Monoclinic SnGe2Si3N8 from first principles

The starting structure is that of Si3N4 (I-43d), with 1/3 of the Si replaced by Ge and 1/6 of the Si replaced by Sn in one ordered arrangement.

VASP relaxed the cell in PBEsol, with PBE PAW potentials (N, Si, Ge_d, Sn_d), a 520 eV cutoff, Gaussian smearing of 0.02 eV. That geometry also served for the hybrid HSE06@PBE (GPAW) and mBJ (VASP). A copy was also relaxed with the machine-learned potential SevenNet-l3i5.

Computing times, on virtual CPUs of a shared server
Method | k-points | One run
PBEsol (VASP) | 5×5×5 | not given
mBJ (VASP) | 5×5×5 | not given
HSE06@PBE (GPAW) | 3×3×3 | 3.5 min on 4 CPUs
SevenNet-l3i5 | n/a | 1.4 s on 1 CPU
One run is the wall time to compute the 14-atom cell from scratch, at fixed geometry with those k-points, plus any analysis of its bands, orbitals and charges, which differs between methods.

Monoclinic, C2 (No. 5), with a = 9.480 Å, b = 6.801 Å, c = 6.641 Å, β = 134.0°
N 4c (0.284, 0.470, 0.259), 4c (0.041, 0.265, 0.322), 4c (0.042, 0.714, 0.277), 4c (0.241, 0.050, 0.211)
Si 4c (0.255, 0.254, 0.377), 2b (0, 0.118, 1/2)
Ge 4c (0.112, 0.494, 0.864)
Sn 2a (0, 0.889, 0)

Si has 4 N at 1.71 to 1.80 Å; Sn has 4 N at 1.98 to 1.99 Å; Ge has 4 N at 1.82 to 1.90 Å.

Band gap (eV): PBEsol gives 2.29, HSE06@PBE gives 3.76, mBJ gives 3.46
Formation energy (eV/atom): PBEsol gives −0.557, SevenNet-l3i5 gives −0.420
Volume per atom (Å³): PBEsol gives 11.00, SevenNet-l3i5 gives 11.32
Bulk modulus (GPa): SevenNet-l3i5 gives 204
Harmonic-mean electron mass (m_e): PBEsol gives 0.309, mBJ gives 0.343

In PBEsol the gap is indirect; the valence edge is mainly N p.

At 0 K, SevenNet-l3i5 finds no imaginary vibration at the zone centre.